Gd2Zn2SiO7 (P-421m)

The starting structure is that of Be2Pr2GeO7 (P-421m), with Pr replaced by Gd, Be replaced by Zn, and Ge replaced by Si.

Method
VASP relaxed the atoms and the lattice in PBE+U, with PBE PAW potentials (O, Si, Zn, Gd), a 520 eV cutoff, Gaussian smearing of 0.05 eV, U = 6 eV on Gd f and 3×3×4 k-points along the computed cell's own vectors. The spins are collinear and spin–orbit coupling is left out, so no moment has an orbital part. An atom's moment is the part within a sphere round it, so the atoms' moments needn't add up to the cell's. In a test, a search of spin orders like the one below ended with antiparallel spins for three in four known antiferromagnets, and with parallel ones for seven in eight ferromagnets.

Computing times, on virtual CPUs of a shared server
Method | k-points | Work | Runs | Total CPU time
PBE+U (VASP) | 3×3×4 | 1 cell of 24 atoms, relaxed | 4 | 2.5 h
A total includes any relaxation, mostly from another method's geometry, and further runs for band edges, spin states, other properties or references, whose cells and meshes can differ.

The PBE+U formation energy is against the pure elements, each relaxed by the same method. It includes the fitted corrections of Wang et al. (2021) that the Materials Project uses: −0.687 eV for each O. In a test on known compounds, such values lay typically 0.05 eV per atom from measured enthalpies, and over 0.18 in one case of ten. It doesn't show whether the crystal is stable against other compounds.

Results
Property | Method and value
Net spin moment of the 24-atom cell | PBE+U gives 28.00 μB
Formation energy | PBE+U gives −3.012 eV/atom
Volume | PBE+U gives 13.31 Å³ per atom

In PBE+U the state given has parallel spins, and a gap at the computed k-points. Its spins started with sizes of 7 μB on Gd. The crystal was first relaxed from a start with parallel spins, and two other patterns of signs were then tried at that geometry. The first state is the one given. The nearest other had antiparallel spins that cancel, and lay within 1 meV per atom of Gd of it, above or below. So small a difference leaves the true order open. The relaxation kept the symmetry of the atoms and their starting spins. Any distortions of under 0.02 Å were then averaged out.

Structure
The crystal is tetragonal (P-421m). Its 24-atom cell in JSON:
{"lattice_angstrom": [[7.7418, 0.0, 0.0], [0.0, 7.7418, 0.0], [0.0, 0.0, 5.3279]], "species": ["O", "O", "O", "O", "O", "O", "O", "O", "O", "O", "O", "O", "O", "O", "Si", "Si", "Zn", "Zn", "Zn", "Zn", "Gd", "Gd", "Gd", "Gd"], "fractional": [[0.8926, 0.8694, 0.8123], [0.1306, 0.8926, 0.1877], [0.6074, 0.3694, 0.1877], [0.3926, 0.6306, 0.1877], [0.3694, 0.3926, 0.8123], [0.6306, 0.6074, 0.8123], [0.0, 0.5, 0.7788], [0.5, 0.0, 0.2212], [0.1408, 0.3592, 0.3496], [0.6408, 0.1408, 0.6504], [0.3592, 0.8592, 0.6504], [0.8592, 0.6408, 0.3496], [0.1074, 0.1306, 0.8123], [0.8694, 0.1074, 0.1877], [0.5, 0.5, 0.0], [0.0, 0.0, 0.0], [0.3567, 0.8567, 0.0094], [0.8567, 0.6433, 0.9906], [0.6433, 0.1433, 0.0094], [0.1433, 0.3567, 0.9906], [0.6571, 0.8429, 0.5238], [0.1571, 0.6571, 0.4762], [0.8429, 0.3429, 0.4762], [0.3429, 0.1571, 0.5238]]}

Spin moments in μB, in the same order of atoms:
PBE+U: −0.01 −0.01 −0.01 −0.01 −0.01 −0.01 −0.02 −0.02 −0.03 −0.03 −0.03 −0.03 −0.01 −0.01 0.00 0.00 0.00 0.00 0.00 0.00 6.84 6.84 6.84 6.84